Relaxed structures: W2MoS3Se3

In a sheet of W2MoS3Se3, every Mo atom was replaced by Zr or Hf. Each began in the structure of W2MoS3Se3, and the atoms and the in-plane lattice relaxed within its symmetry.

A sheet of W2ZrS3Se3, relaxed in PBE (VASP):
9
Lattice="3.3681 0 0 -1.684 8.7962 0 0 0 16.4705" pbc="T T F"
Se 0 7.841 6.503
S 0 1.807 6.604
S 1.684 5.009 6.778
Zr 1.684 2.816 8.193
W 1.684 8.726 8.214
W 0 6.023 8.254
S 0 1.823 9.798
Se 1.684 4.982 9.915
Se 0 7.889 9.943

A sheet of W2HfS3Se3, relaxed in PBE (VASP):
9
Lattice="3.356 0 0 -1.678 8.7546 0 0 0 16.4659" pbc="T T F"
Se 0 7.801 6.494
S 0 1.824 6.609
S 1.678 4.962 6.777
Hf 1.678 2.804 8.192
W 1.678 8.681 8.211
W 0 5.99 8.252
S 0 1.836 9.788
Se 1.678 4.942 9.911
Se 0 7.851 9.945
